Relaxed structures: CaCoC2O6

In CaCoC2O6, one O atom in 24 was replaced by N, P or S. All runs used one cell of 40 atoms, in which the atoms and the lattice relaxed.

CaCoC2O6 (R-3), spin-polarized, relaxed in HSE06:
{"group": "R-3", "cell": {"a": 4.825, "c": 16.083}, "sites": [["C", "6c", 0, 0, 0.2421], ["Ca", "3a", 0, 0, 0], ["Co", "3b", 0, 0, 0.5], ["O", "18f", 0.0252, 0.7483, 0.2434]]}

CaCoC2O6 (R-3), spin-polarized, relaxed in HISS:
{"group": "R-3", "cell": {"a": 4.81, "c": 15.989}, "sites": [["C", "6c", 0, 0, 0.2421], ["Ca", "3a", 0, 0, 0], ["Co", "3b", 0, 0, 0.5], ["O", "18f", 0.0257, 0.7493, 0.2434]]}

N substituting for O in CaCoC2O6 (R-3), 1 in 24, spin-polarized, relaxed in HSE06:
40
Lattice="4.8224 2.7873 -5.3884 -4.8391 2.813 -5.3903 -0.0138 5.5426 5.3588" pbc="T T T"
O 0.713 4.54 -6.853
O -1.305 5.462 -6.894
C -0.03 5.582 -6.883
O 0.503 6.745 -6.836
Ca 0.01 2.813 -5.393
Ca -2.408 6.974 -5.447
Ca -0.034 11.137 -5.414
O -1.155 4.297 -3.955
O -3.152 5.263 -3.951
O -0.57 7.194 -3.952
O 1.256 8.451 -3.955
O 1.873 3.015 -3.939
O -2.99 3.053 -3.918
C -2.432 4.204 -3.923
C 2.411 4.173 -3.921
O 3.687 4.287 -3.943
O 1.677 5.223 -3.95
C -0.018 8.347 -3.929
O -0.743 9.404 -3.938
Co -2.425 1.419 -2.698
Co -4.841 5.583 -2.702
Co -0.01 5.567 -2.714
Co -2.458 9.654 -2.749
O -1.275 2.687 -1.47
C 0.002 2.788 -1.48
O 0.547 3.946 -1.469
O -1.7 5.893 -1.487
O 3.131 5.919 -1.465
O -3.698 6.85 -1.458
C -2.422 6.947 -1.485
O 1.124 6.862 -1.498
C 2.398 6.968 -1.502
O -1.873 8.104 -1.453
O 2.942 8.127 -1.482
O 0.731 1.737 -1.438
Ca -2.42 4.173 -0.011
O -0.811 6.601 1.333
O -0.561 4.394 1.488
C -0.049 5.571 1.462
N 1.26 5.745 1.482

N substituting for O in CaCoC2O6 (R-3), 1 in 24, spin-polarized, relaxed in PBEsol:
40
Lattice="4.8014 2.776 -5.276 -4.8101 2.796 -5.2736 -0.0129 5.5051 5.24" pbc="T T T"
Co 2.385 4.172 -7.908
O -1.323 5.418 -6.763
O 0.715 4.491 -6.702
C -0.04 5.541 -6.747
O 0.503 6.715 -6.711
Ca -4.802 2.799 -5.276
O 1.865 3.022 -3.85
O -1.12 4.258 -3.865
O 3.703 4.286 -3.858
O -0.57 7.137 -3.858
O 1.275 8.396 -3.853
O -0.731 9.367 -3.858
O -2.974 3.006 -3.82
C -2.406 4.165 -3.826
C 2.414 4.181 -3.832
O -3.131 5.232 -3.846
O 1.68 5.245 -3.849
C -0.01 8.298 -3.836
Co -0.003 5.535 -2.676
Co -4.805 5.558 -2.658
O -1.289 2.664 -1.455
C 0 2.778 -1.462
O 0.537 3.953 -1.461
O -1.662 5.846 -1.475
O 1.113 6.807 -1.496
C -2.398 6.907 -1.467
C 2.398 6.916 -1.486
O 2.938 8.089 -1.457
O 0.749 1.734 -1.401
O 3.141 5.864 -1.444
O -3.684 6.791 -1.428
O -1.853 8.073 -1.437
Ca -2.397 4.161 -0.022
Ca 2.381 4.152 -0.023
Ca 0.011 8.244 -0.014
O -0.56 4.341 1.448
C -0.035 5.54 1.444
O -0.861 6.559 1.356
N 1.265 5.747 1.45
Co 2.347 6.78 2.505

N substituting for O in CaCoC2O6 (R-3), 1 in 24, spin-polarized, relaxed in r2SCAN:
40
Lattice="4.8055 2.7869 -5.3172 -4.8316 2.8158 -5.3259 -0.0119 5.534 5.2857" pbc="T T T"
Co 2.382 4.201 -7.97
O 0.693 4.524 -6.762
O -1.34 5.441 -6.834
C -0.058 5.567 -6.801
O 0.472 6.739 -6.744
Ca -4.827 2.814 -5.321
O -2.987 3.04 -3.858
O 1.862 3.027 -3.887
C -2.424 4.195 -3.869
C 2.408 4.186 -3.87
O -1.142 4.288 -3.906
O 3.691 4.293 -3.891
O 1.675 5.244 -3.896
O -3.147 5.259 -3.896
O -0.586 7.19 -3.895
C -0.03 8.345 -3.873
O 1.248 8.451 -3.904
O -0.756 9.412 -3.878
Co -4.83 5.584 -2.677
Co -0.01 5.565 -2.692
O -1.273 2.679 -1.451
C 0.009 2.79 -1.47
O 0.55 3.954 -1.466
O -1.686 5.89 -1.477
C -2.417 6.946 -1.473
O 1.113 6.855 -1.498
C 2.393 6.959 -1.489
O 2.939 8.124 -1.469
O 0.75 1.736 -1.428
O 3.129 5.906 -1.444
O -3.698 6.839 -1.442
O -1.872 8.112 -1.446
Ca -2.413 4.181 -0.021
Ca 2.409 4.156 -0.04
Ca -0.001 8.319 -0.029
O -0.834 6.593 1.335
O -0.541 4.382 1.44
C -0.035 5.574 1.44
N 1.272 5.774 1.464
Co 2.348 6.813 2.555

N substituting for O in CaCoC2O6 (R-3), 1 in 24, spin-polarized, relaxed in HISS:
40
Lattice="4.8145 2.7777 -5.359 -4.8268 2.7984 -5.3595 -0.0117 5.5303 5.335" pbc="T T T"
Co -0.016 8.339 -8.041
O 0.726 4.531 -6.816
O -1.279 5.446 -6.841
C -0.013 5.566 -6.841
O 0.515 6.724 -6.8
Ca 0.011 2.812 -5.365
Ca -2.389 6.944 -5.42
Ca 2.4 6.93 -5.366
Ca -0.027 11.1 -5.38
O -2.98 3.047 -3.896
O 1.875 2.998 -3.912
C -2.428 4.193 -3.9
C 2.405 4.152 -3.897
O -1.158 4.288 -3.932
O 3.673 4.271 -3.918
O -3.147 5.243 -3.928
O 1.67 5.193 -3.926
O -0.557 7.172 -3.928
C -0.009 8.321 -3.906
O 1.259 8.423 -3.929
O -0.729 9.37 -3.916
Co -2.416 1.413 -2.69
Co -0.009 5.55 -2.691
Co -2.426 9.644 -2.701
O -1.267 2.677 -1.465
C 0.003 2.78 -1.468
O 0.542 3.933 -1.453
O -1.698 5.871 -1.478
O 3.125 5.907 -1.455
O -3.683 6.828 -1.452
O 1.128 6.843 -1.482
C -2.413 6.921 -1.472
C 2.395 6.95 -1.489
O 2.935 8.103 -1.468
O 0.729 1.737 -1.426
O -1.865 8.07 -1.436
O -0.803 6.579 1.322
O -0.579 4.382 1.498
C -0.062 5.546 1.453
N 1.242 5.705 1.463

P substituting for O in CaCoC2O6 (R-3), 1 in 24, spin-polarized, relaxed in HSE06:
40
Lattice="4.9597 2.7182 -5.4588 -4.8353 2.678 -5.3656 -0.0277 5.7091 5.5778" pbc="T T T"
Co -2.262 4.063 -8.03
O -1.068 5.26 -6.93
C 0.201 5.425 -6.9
O 0.671 6.609 -6.857
O 0.961 4.405 -6.822
Ca -2.192 6.6 -5.525
Ca -4.823 2.698 -5.356
Ca 0.083 2.711 -5.386
Ca 2.485 6.893 -5.4
O -1.195 4.305 -4.005
O 3.75 4.293 -3.956
O 1.937 3.016 -3.885
C -2.464 4.158 -3.861
C 2.474 4.179 -3.906
O 1.725 5.217 -3.926
O -0.465 7.205 -3.894
O 1.389 8.428 -3.86
O -2.998 2.997 -3.828
O -3.212 5.203 -3.835
C 0.114 8.351 -3.814
O -0.572 9.428 -3.734
Co 4.891 5.579 -2.677
Co 0.044 5.6 -2.617
Co 2.507 9.755 -2.551
O -1.213 2.673 -1.423
C 0.059 2.813 -1.422
O 0.591 3.98 -1.445
O -1.665 5.889 -1.381
O 3.197 5.896 -1.42
O 1.214 6.918 -1.415
C 2.492 6.969 -1.394
O 0.833 1.793 -1.331
O -3.668 6.836 -1.255
C -2.389 6.942 -1.274
O 3.071 8.114 -1.294
O -1.831 8.09 -1.143
P 1.47 5.692 1.51
C -0.273 5.619 1.63
O -0.938 6.709 1.568
O -0.844 4.484 1.708

P substituting for O in CaCoC2O6 (R-3), 1 in 24, spin-polarized, relaxed in PBEsol:
40
Lattice="4.8728 2.7067 -5.3051 -4.7814 2.6589 -5.2467 -0.0043 5.7003 5.4495" pbc="T T T"
Co -2.296 4.024 -7.899
Co 2.462 4.044 -7.857
O -1.16 5.209 -6.817
C 0.116 5.377 -6.739
O 0.581 6.574 -6.657
O 0.887 4.35 -6.642
Ca -2.117 6.603 -5.364
Ca 2.404 6.897 -5.258
Ca -4.748 2.668 -5.237
O -1.135 4.268 -3.896
O 1.901 3.021 -3.807
C -2.416 4.132 -3.769
C 2.455 4.182 -3.794
O 3.744 4.289 -3.835
O -3.164 5.194 -3.774
O 1.713 5.241 -3.787
O -0.477 7.166 -3.75
O -2.97 2.972 -3.715
C 0.071 8.334 -3.664
O 1.347 8.459 -3.738
O -0.649 9.409 -3.563
Co 0.064 5.553 -2.546
O 0.82 1.707 -1.458
O -1.207 2.662 -1.361
C 0.076 2.773 -1.43
O 0.638 3.937 -1.405
O -1.612 5.847 -1.359
O 3.194 5.879 -1.379
O 1.18 6.878 -1.398
C 2.465 6.948 -1.351
C -2.357 6.902 -1.25
O -3.647 6.759 -1.216
O 3.028 8.108 -1.225
O -1.824 8.067 -1.115
Ca 0.085 8.329 0.207
O -0.795 4.498 1.611
C -0.244 5.659 1.647
P 1.521 5.727 1.555
O -0.939 6.747 1.617
Co -0.031 2.882 2.678

P substituting for O in CaCoC2O6 (R-3), 1 in 24, spin-polarized, relaxed in r2SCAN:
40
Lattice="4.9311 2.7071 -5.3787 -4.8042 2.6791 -5.2778 -0.0398 5.6904 5.4871" pbc="T T T"
Co 2.51 4.05 -7.948
O -1.129 5.215 -6.883
C 0.143 5.385 -6.811
O 0.913 4.366 -6.711
O 0.605 6.579 -6.74
Ca -2.137 6.585 -5.423
Ca -4.768 2.691 -5.268
Ca 2.438 6.897 -5.327
O -1.164 4.297 -3.948
O 3.754 4.268 -3.9
O 1.728 5.214 -3.859
O 1.912 3.006 -3.817
C -2.439 4.151 -3.798
C 2.471 4.164 -3.842
O -3.191 5.202 -3.782
O -0.452 7.172 -3.834
O 1.376 8.446 -3.795
O -2.979 2.99 -3.742
C 0.099 8.335 -3.745
O -0.615 9.403 -3.658
Co 4.869 5.568 -2.663
Co 0.057 5.566 -2.585
Co -2.321 9.725 -2.494
O 0.817 1.748 -1.4
O -1.219 2.681 -1.378
C 0.062 2.794 -1.416
O 0.613 3.96 -1.406
O -1.633 5.885 -1.352
O 3.188 5.87 -1.42
O 1.193 6.891 -1.432
C 2.475 6.944 -1.388
C -2.388 6.926 -1.257
O 3.05 8.095 -1.266
O -3.67 6.776 -1.215
O -1.862 8.096 -1.142
Ca 0.057 8.342 0.188
P 1.508 5.721 1.517
O -0.805 4.506 1.623
C -0.254 5.664 1.641
O -0.943 6.746 1.631

S substituting for O in CaCoC2O6 (R-3), 1 in 24, spin-polarized, relaxed in HSE06:
40
Lattice="4.9582 2.732 -5.4448 -4.7989 2.6623 -5.3363 -0.0192 5.7223 5.5634" pbc="T T T"
Ca 0.163 5.397 -10.756
Co 2.514 4.048 -8.056
Co -2.249 4.07 -7.969
O -1.072 5.29 -6.865
O 0.934 4.38 -6.774
C 0.199 5.42 -6.844
O 0.706 6.59 -6.817
Ca -2.177 6.628 -5.425
Ca 2.504 6.925 -5.376
O -1.136 4.251 -3.959
O 1.973 3.061 -3.851
C 2.513 4.218 -3.879
O 3.79 4.328 -3.943
O 1.77 5.26 -3.894
O -0.437 7.209 -3.884
O 1.395 8.466 -3.868
O -2.963 2.971 -3.814
C -2.408 4.124 -3.831
O -3.14 5.18 -3.798
C 0.124 8.362 -3.8
O -0.58 9.427 -3.701
Co 4.931 5.593 -2.662
Co 0.075 5.579 -2.629
O 1.238 6.921 -1.5
O 0.806 1.756 -1.372
O -1.222 2.669 -1.388
C 0.05 2.794 -1.41
O 0.594 3.956 -1.404
O -1.622 5.909 -1.354
O 3.223 5.905 -1.415
C 2.509 6.972 -1.419
O -3.633 6.845 -1.264
C -2.356 6.96 -1.288
O 3.078 8.121 -1.287
O -1.8 8.113 -1.182
Ca 0.139 8.333 0.21
S 1.439 5.839 1.377
C -0.247 5.65 1.615
O -0.76 4.5 1.667
O -0.929 6.717 1.659

S substituting for O in CaCoC2O6 (R-3), 1 in 24, spin-polarized, relaxed in PBEsol:
40
Lattice="4.9402 2.7229 -5.3407 -4.7657 2.6473 -5.2231 -0.0219 5.6807 5.4431" pbc="T T T"
Co 2.525 4.027 -7.896
Co -2.234 4.03 -7.85
O -1.064 5.239 -6.766
C 0.215 5.382 -6.726
O 0.718 6.566 -6.694
O 0.965 4.338 -6.639
Ca -2.149 6.556 -5.32
Ca 2.51 6.887 -5.281
Ca -4.758 2.661 -5.202
O -1.115 4.242 -3.893
O 3.789 4.31 -3.872
O 1.95 3.042 -3.766
C 2.501 4.205 -3.797
O 1.757 5.259 -3.8
O -0.435 7.152 -3.796
O 1.427 8.403 -3.783
O -2.945 2.937 -3.724
C -2.394 4.101 -3.745
O -3.139 5.162 -3.7
C 0.143 8.311 -3.72
O -0.556 9.39 -3.626
Co 0.075 5.553 -2.578
Co 4.903 5.562 -2.607
O 1.215 6.876 -1.462
O -1.233 2.666 -1.384
C 0.051 2.79 -1.393
O 0.598 3.965 -1.381
O 3.216 5.849 -1.39
C 2.498 6.926 -1.394
O 0.814 1.748 -1.349
O -1.605 5.857 -1.35
C -2.343 6.917 -1.272
O 3.073 8.084 -1.273
O -3.63 6.803 -1.242
O -1.781 8.079 -1.168
Ca 0.135 8.289 0.197
S 1.462 5.797 1.372
C -0.235 5.608 1.585
O -0.924 6.689 1.613
O -0.756 4.45 1.652

S substituting for O in CaCoC2O6 (R-3), 1 in 24, spin-polarized, relaxed in r2SCAN:
40
Lattice="4.9627 2.7331 -5.3886 -4.783 2.6545 -5.2671 -0.022 5.7084 5.4952" pbc="T T T"
Co 2.533 4.041 -7.962
Co -2.234 4.05 -7.9
O -1.056 5.266 -6.814
C 0.219 5.405 -6.774
O 0.964 4.365 -6.687
O 0.721 6.584 -6.744
Ca -2.15 6.583 -5.359
Ca 2.521 6.913 -5.324
Ca -4.774 2.664 -5.243
O -1.125 4.257 -3.928
O 3.797 4.328 -3.91
O -2.95 2.958 -3.757
O 1.968 3.059 -3.803
C -2.401 4.118 -3.78
C 2.514 4.219 -3.836
O 1.77 5.267 -3.842
O -0.426 7.195 -3.839
C 0.146 8.351 -3.756
O 1.424 8.449 -3.826
O -3.142 5.175 -3.734
O -0.554 9.425 -3.648
Co 0.08 5.573 -2.601
Co 4.925 5.586 -2.629
O 1.233 6.915 -1.491
O 0.82 1.755 -1.358
O -1.222 2.668 -1.386
C 0.057 2.796 -1.398
O 0.601 3.965 -1.386
O 3.222 5.881 -1.398
C 2.511 6.958 -1.406
O -1.608 5.889 -1.347
C -2.348 6.942 -1.271
O 3.088 8.109 -1.275
O -3.631 6.824 -1.24
O -1.792 8.102 -1.166
Ca 0.142 8.317 0.203
S 1.447 5.817 1.362
C -0.243 5.636 1.597
O -0.928 6.711 1.635
O -0.764 4.481 1.662

S substituting for O in CaCoC2O6 (R-3), 1 in 24, spin-polarized, relaxed in HISS:
40
Lattice="4.9395 2.7221 -5.414 -4.7802 2.652 -5.3058 -0.019 5.7081 5.5354" pbc="T T T"
Ca 0.162 5.378 -10.693
Co 2.507 4.031 -8.012
Co -2.24 4.056 -7.92
O -1.06 5.267 -6.825
C 0.203 5.401 -6.804
O 0.702 6.567 -6.778
O 0.937 4.37 -6.732
Ca -2.166 6.603 -5.395
Ca 2.495 6.902 -5.342
O -1.134 4.241 -3.933
C 2.502 4.204 -3.854
O 3.771 4.317 -3.919
O 1.761 5.238 -3.87
O -0.43 7.191 -3.865
O -2.946 2.964 -3.79
O 1.968 3.053 -3.825
C -2.399 4.111 -3.807
O -3.129 5.159 -3.774
C 0.126 8.339 -3.775
O 1.389 8.446 -3.844
O -0.577 9.395 -3.67
Co 0.072 5.562 -2.614
Co 4.912 5.577 -2.643
O 1.234 6.902 -1.495
O 0.808 1.756 -1.362
O -1.213 2.654 -1.381
C 0.051 2.786 -1.4
O 0.587 3.943 -1.392
O 3.206 5.889 -1.405
C 2.497 6.951 -1.41
O -1.617 5.895 -1.345
O -3.618 6.821 -1.253
C -2.349 6.938 -1.277
O 3.064 8.093 -1.276
O -1.799 8.086 -1.169
Ca 0.137 8.313 0.211
S 1.431 5.816 1.366
C -0.244 5.633 1.606
O -0.922 6.694 1.649
O -0.756 4.49 1.662
